Relaxed structures: NaAg4Br5

In NaAg4Br5, every Br atom was replaced by Cl or I. Each began in the structure of NaAg4Br5, and the atoms and the lattice relaxed within its symmetry.

NaAg4Cl5 (C2/m), held on the lattice of NaAg4Br5, relaxed in PBE (VASP):
{"group": "C2/m", "cell": {"a": 13.729, "b": 4.177, "c": 10.145, "beta": 119.39}, "sites": [["Ag", "4i", 0.0994, 0.5, 0.9049], ["Ag", "4i", 0.1881, 0, 0.2816], ["Cl", "2a", 0, 0, 0], ["Cl", "4i", 0.0865, 0.5, 0.3753], ["Cl", "4i", 0.2178, 0, 0.8068], ["Na", "2c", 0, 0, 0.5]]}
